Computed properties of Ni3Fe4Cu (Cmmm)

This crystal was modelled from Ni3Cu5 (Cmmm) by replacing 80% of the Cu by Fe in an ordered pattern.

How was it computed?
Structure relaxed by PBEsol in a DFT program. Relaxed separately: the machine-learned potential PET-OMat-S and r2SCAN.

Computing times, on virtual CPUs of a shared AMD EPYC server
Method | k-points | One run
PBEsol | 8×8×11 | 2.2 min on 1 CPU
r2SCAN | 8×8×11 | 50 s on 2 CPUs
PET-OMat-S | n/a | under 1 s on 1 CPU
PBEsol+DMFT (w2dynamics) | 12×8×8 | not given
One run is the wall time to compute the 8-atom cell from scratch, at fixed geometry with those k-points, plus any analysis of its bands, orbitals and charges, which differs between methods. DMFT's k-points and times are for primitive cells, which can have fewer atoms, and one run covers its bands and all the iterations of its loop.

The density of states is a broadened average over interpolated bands, and can be 20% or more from the value at the Fermi level itself. Bulk Ni3Fe4Cu was computed with parallel spins. At its relaxed geometry under PBEsol, the lower of two antiparallel starts ends about 70 meV per magnetic atom higher, and no other order was tried.

What does the calculation predict?
Property | Method and value
Formation energy (eV/atom) | PBEsol gives 0.004, PET-OMat-S gives −0.009, r2SCAN gives −0.049
Spin moment per atom (μB) | PBEsol gives 1.52, r2SCAN gives 1.70
Volume per atom (Å³) | PBEsol gives 10.90, PET-OMat-S gives 11.34, r2SCAN gives 11.29
Bulk modulus (GPa) | PBEsol gives 201, PET-OMat-S gives 171, r2SCAN gives 191
Density of states within 0.4 eV of E_F (states/eV per atom) | PBEsol gives 0.81, r2SCAN gives 0.56

It has no band gap in PBEsol, and the states at the Fermi level are mainly Fe d and Ni d. Dynamical mean-field theory (PBEsol+DMFT in w2dynamics; U = 9.4 eV and J = 0.98 eV on Cu d; U = 6.6 eV and J = 0.82 eV on Fe d; U = 8.5 eV and J = 0.93 eV on Ni d) describes the paramagnet at 600 K. Such results depend on U and J. The paramagnet is a bad metal, in which d electrons of Fe scatter too strongly to form quasiparticles, so it has no mass enhancement. It has unscreened d moments of up to 2.1 μB.

What is known of its stability?
At 0 K, PBEsol finds no imaginary vibration at the zone centre. Its PBEsol energy of mixing from Ni3Cu5 and Ni3Fe5 in the Cmmm structure is −9 meV/atom.

Where are the atoms?
The crystal is orthorhombic (Cmmm). Its primitive cell in extended XYZ format, in Å:
8
Lattice="3.4824 -3.5861 0 3.4824 3.5861 0 0 0 3.4897" pbc="T T T"
Ni 0 0 0
Ni 1.743 0 1.745
Ni 5.222 0 1.745
Cu 3.482 0 0
Fe 1.741 1.793 0
Fe 1.741 -1.793 0
Fe 3.482 -1.815 1.745
Fe 3.482 1.815 1.745